Relaxed structures: SrCa6Mg2

One point defect at a time was put into SrCa6Mg2: Ca vacancy (site 2 of 3); Sr vacancy. The perfect cell has 36 atoms. Its lattice was held, and the atoms relaxed.

SrCa6Mg2 (P4/mmm), relaxed in r2SCAN:
{"group": "P4/mmm", "cell": {"a": 5.322, "c": 13.052}, "sites": [["Ca", "1b", 0, 0, 0.5], ["Ca", "1d", 0.5, 0.5, 0.5], ["Ca", "4i", 0, 0.5, 0.2738], ["Mg", "2h", 0.5, 0.5, 0.1106], ["Sr", "1a", 0, 0, 0]]}

SrCa6Mg2 (P4/mmm), relaxed in PBEsol:
{"group": "P4/mmm", "cell": {"a": 5.227, "c": 12.865}, "sites": [["Ca", "1b", 0, 0, 0.5], ["Ca", "1d", 0.5, 0.5, 0.5], ["Ca", "4i", 0, 0.5, 0.2756], ["Mg", "2h", 0.5, 0.5, 0.1115], ["Sr", "1a", 0, 0, 0]]}

A neutral Ca vacancy (site 2 of 3) in SrCa6Mg2 (P4/mmm), 36-atom cell, relaxed in r2SCAN:
{"group": "I4/mmm", "cell": {"a": 10.645, "c": 26.105}, "sites": [["Ca", "2a", 0, 0, 0], ["Ca", "4c", 0, 0.5, 0], ["Ca", "8h", 0.2298, 0.2298, 0.5], ["Ca", "16n", 0, 0.2491, 0.3824], ["Ca", "16n", 0, 0.2533, 0.1098], ["Mg", "4e", 0, 0, 0.1896], ["Mg", "4e", 0, 0, 0.3002], ["Mg", "8g", 0, 0.5, 0.195], ["Sr", "8f", 0.25, 0.25, 0.25]]}

A neutral Ca vacancy (site 2 of 3) in SrCa6Mg2 (P4/mmm), 36-atom cell, relaxed in PBEsol:
{"group": "I4/mmm", "cell": {"a": 10.453, "c": 25.731}, "sites": [["Ca", "2a", 0, 0, 0], ["Ca", "4c", 0, 0.5, 0], ["Ca", "8h", 0.2306, 0.2306, 0.5], ["Ca", "16n", 0, 0.2488, 0.3835], ["Ca", "16n", 0, 0.253, 0.1089], ["Mg", "4e", 0, 0, 0.1891], ["Mg", "4e", 0, 0, 0.3007], ["Mg", "8g", 0, 0.5, 0.1944], ["Sr", "8f", 0.25, 0.25, 0.25]]}

A neutral Sr vacancy in SrCa6Mg2 (P4/mmm), 36-atom cell, relaxed in r2SCAN:
{"group": "I4/mmm", "cell": {"a": 10.645, "c": 26.105}, "sites": [["Ca", "4d", 0, 0.5, 0.25], ["Ca", "4e", 0, 0, 0.2476], ["Ca", "8f", 0.25, 0.25, 0.25], ["Ca", "16n", 0, 0.2496, 0.3608], ["Ca", "16n", 0, 0.2531, 0.1363], ["Mg", "16m", 0.241, 0.241, 0.4443], ["Sr", "2b", 0, 0, 0.5], ["Sr", "4c", 0, 0.5, 0]]}

A neutral Sr vacancy in SrCa6Mg2 (P4/mmm), 36-atom cell, relaxed in PBEsol:
{"group": "I4/mmm", "cell": {"a": 10.453, "c": 25.731}, "sites": [["Ca", "4d", 0, 0.5, 0.25], ["Ca", "4e", 0, 0, 0.2479], ["Ca", "8f", 0.25, 0.25, 0.25], ["Ca", "16n", 0, 0.2491, 0.36], ["Ca", "16n", 0, 0.2531, 0.1374], ["Mg", "16m", 0.2417, 0.2417, 0.4438], ["Sr", "2b", 0, 0, 0.5], ["Sr", "4c", 0, 0.5, 0]]}
